Relaxed structures: PrAsO4

Films of PrAsO4 with (001) faces were cut to different thicknesses. Each has the bulk's composition, and bare surfaces. The in-plane lattice was held at the bulk's, and all atoms relaxed.

PrAsO4 (I41/a), spin-polarized, relaxed in r2SCAN (VASP):
{"group": "I4_1/a", "origin": 2, "cell": {"a": 5.144, "c": 11.606}, "sites": [["As", "4b", 0, 0.25, 0.625], ["O", "16f", 0.1362, 0.4956, 0.703], ["Pr", "4a", 0, 0.25, 0.125]]}

The (001) surface of PrAsO4 (I41/a), 5.7 Å film, spin-polarized, relaxed in PBEsol (our DFT code) (doubtful):
12
Lattice="5.1211 0 0 0 5.1211 0 0 0 17.6806" pbc="T T F"
O 1.368 0.849 6.528
O 3.753 4.272 6.528
As 2.561 0 7.373
Pr 0 2.561 7.469
O 3.361 1.255 8.282
O 1.76 3.867 8.282
O 0.801 1.255 9.399
O 4.32 3.867 9.399
Pr 2.561 2.561 10.211
As 0 0 10.307
O 3.928 0.849 11.153
O 1.193 4.272 11.153
